Relaxed structures: Si4Ge3Sn

In Si4Ge3Sn, every Si atom was replaced by V, Ta or Pb. Each began in the structure of Si4Ge3Sn, and the atoms and the lattice relaxed within its symmetry.

Si4Ge3Sn (P3m1), relaxed in r2SCAN (our DFT code):
{"group": "P3m1", "cell": {"a": 3.996, "c": 13.176}, "sites": [["Ge", "1a", 0, 0, 0.0858], ["Ge", "1a", 0, 0, 0.6076], ["Ge", "1b", "1/3", "2/3", 0.1492], ["Si", "1a", 0, 0, 0.9037], ["Si", "1b", "1/3", "2/3", 0.3318], ["Si", "1c", "2/3", "1/3", 0.6669], ["Si", "1c", "2/3", "1/3", 0.8477], ["Sn", "1a", 0, 0, 0.4074]]}

Si4Ge3Sn (P3m1), relaxed in PBEsol (our DFT code):
{"group": "P3m1", "cell": {"a": 3.987, "c": 13.147}, "sites": [["Ge", "1a", 0, 0, 0.0852], ["Ge", "1a", 0, 0, 0.6084], ["Ge", "1b", "1/3", "2/3", 0.1488], ["Si", "1a", 0, 0, 0.9028], ["Si", "1b", "1/3", "2/3", 0.3314], ["Si", "1c", "2/3", "1/3", 0.6672], ["Si", "1c", "2/3", "1/3", 0.8479], ["Sn", "1a", 0, 0, 0.4083]]}

Si4Ge3Sn (P3m1), relaxed in LDA (GPAW):
{"group": "P3m1", "cell": {"a": 3.96, "c": 13.057}, "sites": [["Ge", "1a", 0, 0, 0.0854], ["Ge", "1a", 0, 0, 0.6077], ["Ge", "1b", "1/3", "2/3", 0.149], ["Si", "1a", 0, 0, 0.9028], ["Si", "1b", "1/3", "2/3", 0.332], ["Si", "1c", "2/3", "1/3", 0.6668], ["Si", "1c", "2/3", "1/3", 0.8477], ["Sn", "1a", 0, 0, 0.4085]]}

Si4Ge3Sn (P3m1), relaxed in vdW-DF2 (VASP):
{"group": "P3m1", "cell": {"a": 4.129, "c": 13.612}, "sites": [["Ge", "1a", 0, 0, 0.0845], ["Ge", "1a", 0, 0, 0.6085], ["Ge", "1b", "1/3", "2/3", 0.1495], ["Si", "1a", 0, 0, 0.9024], ["Si", "1b", "1/3", "2/3", 0.3325], ["Si", "1c", "2/3", "1/3", 0.6686], ["Si", "1c", "2/3", "1/3", 0.8473], ["Sn", "1a", 0, 0, 0.4067]]}

Si4Ge3Sn (P3m1), relaxed in TM (VASP):
{"group": "P3m1", "cell": {"a": 3.964, "c": 13.104}, "sites": [["Ge", "1a", 0, 0, 0.0844], ["Ge", "1a", 0, 0, 0.6094], ["Ge", "1b", "1/3", "2/3", 0.1476], ["Si", "1a", 0, 0, 0.9028], ["Si", "1b", "1/3", "2/3", 0.3302], ["Si", "1c", "2/3", "1/3", 0.6683], ["Si", "1c", "2/3", "1/3", 0.8485], ["Sn", "1a", 0, 0, 0.4088]]}

Si4Ge3Sn (P3m1), relaxed in SCAN (VASP):
{"group": "P3m1", "cell": {"a": 3.993, "c": 13.167}, "sites": [["Ge", "1a", 0, 0, 0.0853], ["Ge", "1a", 0, 0, 0.6081], ["Ge", "1b", "1/3", "2/3", 0.1491], ["Si", "1a", 0, 0, 0.9031], ["Si", "1b", "1/3", "2/3", 0.3316], ["Si", "1c", "2/3", "1/3", 0.6675], ["Si", "1c", "2/3", "1/3", 0.8475], ["Sn", "1a", 0, 0, 0.4078]]}

Si4Ge3Sn (P3m1), relaxed in HSE06 (our DFT code):
{"group": "P3m1", "cell": {"a": 3.997, "c": 13.169}, "sites": [["Ge", "1a", 0, 0, 0.0859], ["Ge", "1a", 0, 0, 0.6075], ["Ge", "1b", "1/3", "2/3", 0.1493], ["Si", "1a", 0, 0, 0.9034], ["Si", "1b", "1/3", "2/3", 0.3322], ["Si", "1c", "2/3", "1/3", 0.6669], ["Si", "1c", "2/3", "1/3", 0.8476], ["Sn", "1a", 0, 0, 0.4073]]}

Pb4Ge3Sn (P3m1), unstable to distortion according to a learned potential, relaxed in r2SCAN (our DFT code):
{"group": "P3m1", "cell": {"a": 4.502, "c": 15.283}, "sites": [["Ge", "1a", 0, 0, 0.1101], ["Ge", "1a", 0, 0, 0.5826], ["Ge", "1b", "1/3", "2/3", 0.1496], ["Pb", "1a", 0, 0, 0.9312], ["Pb", "1b", "1/3", "2/3", 0.3316], ["Pb", "1c", "2/3", "1/3", 0.6429], ["Pb", "1c", "2/3", "1/3", 0.8411], ["Sn", "1a", 0, 0, 0.4109]]}

Pb4Ge3Sn (P3m1), unstable to distortion according to a learned potential, relaxed in PBEsol (our DFT code):
{"group": "P3m1", "cell": {"a": 4.465, "c": 15.295}, "sites": [["Ge", "1a", 0, 0, 0.1112], ["Ge", "1a", 0, 0, 0.5824], ["Ge", "1b", "1/3", "2/3", 0.1488], ["Pb", "1a", 0, 0, 0.9332], ["Pb", "1b", "1/3", "2/3", 0.3302], ["Pb", "1c", "2/3", "1/3", 0.6429], ["Pb", "1c", "2/3", "1/3", 0.8401], ["Sn", "1a", 0, 0, 0.4113]]}

Pb4Ge3Sn (P3m1), unstable to distortion according to a learned potential, relaxed in LDA (GPAW):
{"group": "P3m1", "cell": {"a": 4.418, "c": 15.009}, "sites": [["Ge", "1a", 0, 0, 0.1107], ["Ge", "1a", 0, 0, 0.5834], ["Ge", "1b", "1/3", "2/3", 0.1485], ["Pb", "1a", 0, 0, 0.9317], ["Pb", "1b", "1/3", "2/3", 0.3306], ["Pb", "1c", "2/3", "1/3", 0.6436], ["Pb", "1c", "2/3", "1/3", 0.8408], ["Sn", "1a", 0, 0, 0.4107]]}

Pb4Ge3Sn (P3m1), unstable to distortion according to a learned potential, relaxed in vdW-DF2 (VASP):
{"group": "P3m1", "cell": {"a": 4.727, "c": 16.157}, "sites": [["Ge", "1a", 0, 0, 0.1103], ["Ge", "1a", 0, 0, 0.5813], ["Ge", "1b", "1/3", "2/3", 0.1489], ["Pb", "1a", 0, 0, 0.9328], ["Pb", "1b", "1/3", "2/3", 0.3317], ["Pb", "1c", "2/3", "1/3", 0.6424], ["Pb", "1c", "2/3", "1/3", 0.8407], ["Sn", "1a", 0, 0, 0.412]]}

Pb4Ge3Sn (P3m1), unstable to distortion according to a learned potential, relaxed in SCAN (VASP):
{"group": "P3m1", "cell": {"a": 4.487, "c": 15.165}, "sites": [["Ge", "1a", 0, 0, 0.1093], ["Ge", "1a", 0, 0, 0.5839], ["Ge", "1b", "1/3", "2/3", 0.1485], ["Pb", "1a", 0, 0, 0.9295], ["Pb", "1b", "1/3", "2/3", 0.3317], ["Pb", "1c", "2/3", "1/3", 0.6443], ["Pb", "1c", "2/3", "1/3", 0.842], ["Sn", "1a", 0, 0, 0.4108]]}

Pb4Ge3Sn (P3m1), unstable to distortion according to a learned potential, relaxed in HSE06 (our DFT code):
{"group": "P3m1", "cell": {"a": 4.518, "c": 15.12}, "sites": [["Ge", "1a", 0, 0, 0.1107], ["Ge", "1a", 0, 0, 0.5838], ["Ge", "1b", "1/3", "2/3", 0.1489], ["Pb", "1a", 0, 0, 0.9298], ["Pb", "1b", "1/3", "2/3", 0.3325], ["Pb", "1c", "2/3", "1/3", 0.6429], ["Pb", "1c", "2/3", "1/3", 0.8419], ["Sn", "1a", 0, 0, 0.4095]]}
